Relaxed structures: CaO2

The crystal structure of CaO2 was changed from Immm to Cmcm, C2/c or anatase. The composition was held, and the atoms and the lattice relaxed within each structure's symmetry.

CaO2 (Immm), relaxed in r2SCAN (VASP):
{"group": "Immm", "cell": {"a": 4.008, "b": 4.185, "c": 4.581}, "sites": [["Ca", "2a", 0, 0, 0], ["O", "4h", 0, 0.1795, 0.5]]}

CaO2 (Immm), relaxed in PBEsol (VASP):
{"group": "Immm", "cell": {"a": 3.989, "b": 4.149, "c": 4.554}, "sites": [["Ca", "2a", 0, 0, 0], ["O", "4h", 0, 0.1795, 0.5]]}

CaO2 (Immm), relaxed in AM05 (Quantum ESPRESSO):
{"group": "Immm", "cell": {"a": 4.003, "b": 4.179, "c": 4.56}, "sites": [["Ca", "2a", 0, 0, 0], ["O", "4h", 0, 0.1783, 0.5]]}

CaO2 (Cmcm), relaxed in r2SCAN (VASP):
{"group": "Cmcm", "cell": {"a": 4.463, "b": 8.268, "c": 4.572}, "sites": [["Ca", "4c", 0, 0.1467, 0.75], ["O", "8g", 0.1694, 0.1283, 0.25]]}

CaO2 (C2/c), relaxed in r2SCAN (VASP):
{"group": "C2/c", "cell": {"a": 7.102, "b": 3.568, "c": 6.706, "beta": 118.76}, "sites": [["Ca", "4e", 0, 0.1581, 0.75], ["O", "8f", 0.1658, 0.3439, 0.5198]]}

CaO2 (C2/c), relaxed in AM05 (Quantum ESPRESSO):
{"group": "C2/c", "cell": {"a": 7.064, "b": 3.564, "c": 6.693, "beta": 118.74}, "sites": [["Ca", "4e", 0, 0.1558, 0.75], ["O", "8f", 0.1663, 0.3453, 0.5194]]}
